TiPtTe4 (P2/m)

This crystal was derived from TiPtSe4 (P2/m; itself made from PtSe2 by substitution) by replacing Se by Te.

We optimised the atoms and lattice with plane-wave PBE+D3(BJ) in VASP, keeping the symmetry. We then ran r2SCAN+rVV10 (VASP) on the result.

Computing times, on virtual CPUs of a shared server
Method | k-points | One run
PBE+D3(BJ) (VASP) | 6×10×6 | 5.1 min on 4 CPUs
r2SCAN+rVV10 (VASP) | 6×10×6 | 11 min on 6 CPUs
One run is the wall time to compute the 6-atom cell from scratch, at fixed geometry with those k-points, plus any analysis of its bands, orbitals and charges, which differs between methods.

A machine-learned potential finds that this structure, once disturbed, distorts and gains at least 66 meV per atom. The density of states is a broadened average over interpolated bands, and can be 20% or more from the value at the Fermi level itself. The spins were started parallel, and another order may lie lower.

data_TiPtTe4
_symmetry_space_group_name_H-M 'P2/m'
_symmetry_Int_Tables_number 10
_cell_length_a 5.812
_cell_length_b 3.915
_cell_length_c 6.71
_cell_angle_alpha 90
_cell_angle_beta 90.48
_cell_angle_gamma 90
loop_
_atom_site_label
_atom_site_fract_x
_atom_site_fract_y
_atom_site_fract_z
Ti1 0 0 0
Te1 0.2783 0.5 0.168
Te2 0.2589 0 0.662
Pt1 0 0.5 0.5

Formation energy (eV/atom): PBE+D3(BJ) gives −0.432
Spin moment per atom (μB): PBE+D3(BJ) gives 0.04, r2SCAN+rVV10 gives 0.04
Volume per atom (Å³): PBE+D3(BJ) gives 25.45
Density of states at E_F (states/eV per atom): PBE+D3(BJ) gives 0.59, r2SCAN+rVV10 gives 0.45

It has no band gap in PBE+D3(BJ), and the states at the Fermi level are mainly Ti d and Te p.